Computed properties of Hf5ZrAlGaN2 (Cm)

Hf5ZrAlGaN2 was modelled from Hf5ZrAl2N2 (Cm; itself made from Hf3AlN by substitution) by replacing 50% of the Al by Ga in an ordered pattern.

How was it computed?
PBEsol: plane-wave DFT (VASP), gave the structure
PET-MAD-S 1.6: machine-learned potential, relaxed for itself
r2SCAN: meta-GGA DFT (VASP), at the PBEsol geometry

Computing times, on virtual CPUs of a shared server
Method | k-points | One run
PBEsol (VASP) | 10×10×4 | 2.7 min on 16 CPUs
r2SCAN (VASP) | 10×10×4 | 11 min on 12 CPUs
PET-MAD-S 1.6 | n/a | under 1 s on 1 CPU
One run is the wall time to compute the 10-atom cell from scratch, at fixed geometry with those k-points, plus any analysis of its bands, orbitals and charges, which differs between methods.

The density of states is a broadened average over interpolated bands, and can be 20% or more from the value at the Fermi level itself. The k-mesh alone can make changes of about 3% in the density of states, so its trend here is hardly resolved.

Where are the atoms?
The crystal is monoclinic (Cm). Its primitive cell in extended XYZ format, in Å:
10
Lattice="-5.6406 -1.6522 -0.0008 -5.6406 1.6522 -0.0008 -0.0012 0 -8.7357" pbc="T T T"
N -0.014 0 -4.351
N -11.248 0 -0.002
Ga -2.88 0 -2.2
Al -8.43 0 -6.543
Zr -7.088 0 -0.418
Hf -7.089 0 -3.963
Hf -4.218 0 -4.746
Hf -4.205 0 -8.357
Hf -10.743 0 -2.186
Hf -0.497 0 -6.552

What does the calculation predict?
Formation energy (eV/atom): PBEsol gives −1.110, PET-MAD-S 1.6 gives −1.086
Volume per atom (Å³): PBEsol gives 16.28, PET-MAD-S 1.6 gives 16.61
Bulk modulus (GPa): PET-MAD-S 1.6 gives 130
Density of states within 0.4 eV of E_F (states/eV per atom): PBEsol gives 0.51, r2SCAN gives 0.45

It has no band gap in PBEsol, and the states at the Fermi level are mainly Hf d.

What is known of its stability?
At 0 K, PET-MAD-S 1.6 finds no imaginary vibration in a supercell of 80 atoms.